Relaxed structures: Ba2DyNbO6

The amount of Cl in Ba2DyNbO6 was varied, by putting it in place of one O atom in cells of 20 and 10 atoms. In each cell the atoms and the lattice relaxed.

Cl substituting for O in Ba2DyNbO6 (Fm-3m), 16.7% Cl, spin-polarized, relaxed in PBEsol:
10
Lattice="0 4.2283 4.2283 4.8405 0 4.2283 4.8405 4.2283 0" pbc="T T T"
Ba 1.879 2.114 2.114
O 5.092 4.228 2.22
O 5.092 2.22 4.228
Cl 2.598 4.228 4.228
Nb 5.167 4.228 4.228
O 7.15 4.228 4.228
Dy 9.362 4.228 4.228
O 5.092 6.237 4.228
O 5.092 4.228 6.237
Ba 6.72 6.342 6.342

Cl substituting for O in Ba2DyNbO6 (Fm-3m), 16.7% Cl, spin-polarized, relaxed in r2SCAN:
10
Lattice="0 4.2682 4.2682 4.8359 0 4.2682 4.8359 4.2682 0" pbc="T T T"
Ba 1.932 2.134 2.134
O 5.054 4.268 2.249
O 5.054 2.249 4.268
Cl 2.579 4.268 4.268
Nb 5.162 4.268 4.268
O 7.148 4.268 4.268
Dy 9.388 4.268 4.268
O 5.054 6.288 4.268
O 5.054 4.268 6.288
Ba 6.768 6.402 6.402
